Relaxed structures: AgBGeO4

In AgBGeO4, every Ag atom was replaced by Na or Au. Each began in the structure of AgBGeO4, and the atoms and the lattice relaxed within its symmetry.

AuBGeO4 (I-4), relaxed in PBEsol (Quantum ESPRESSO):
{"group": "I-4", "cell": {"a": 4.874, "c": 7.078}, "sites": [["Au", "2a", 0, 0, 0], ["B", "2d", 0, 0.5, 0.75], ["Ge", "2b", 0, 0, 0.5], ["O", "8g", 0.125, 0.2792, 0.6346]]}

AuBGeO4 (I-4), relaxed in r2SCAN (VASP):
{"group": "I-4", "cell": {"a": 4.892, "c": 7.113}, "sites": [["Au", "2a", 0, 0, 0], ["B", "2d", 0, 0.5, 0.75], ["Ge", "2b", 0, 0, 0.5], ["O", "8g", 0.1187, 0.2778, 0.6344]]}

AuBGeO4 (I-4), held on the lattice of AgBGeO4, relaxed in HSE06 (VASP):
{"group": "I-4", "cell": {"a": 4.875, "c": 7.067}, "sites": [["Au", "2a", 0, 0, 0], ["B", "2d", 0, 0.5, 0.75], ["Ge", "2b", 0, 0, 0.5], ["O", "8g", 0.1174, 0.2776, 0.6341]]}

AuBGeO4 (I-4), held on the lattice of AgBGeO4, relaxed in PBEsol (Quantum ESPRESSO):
{"group": "I-4", "cell": {"a": 4.858, "c": 7.026}, "sites": [["Au", "2a", 0, 0, 0], ["B", "2d", 0, 0.5, 0.75], ["Ge", "2b", 0, 0, 0.5], ["O", "8g", 0.1267, 0.2791, 0.6348]]}

AuBGeO4 (I-4), held on the lattice of AgBGeO4, relaxed in r2SCAN (VASP):
{"group": "I-4", "cell": {"a": 4.878, "c": 7.042}, "sites": [["Au", "2a", 0, 0, 0], ["B", "2d", 0, 0.5, 0.75], ["Ge", "2b", 0, 0, 0.5], ["O", "8g", 0.1206, 0.278, 0.6344]]}
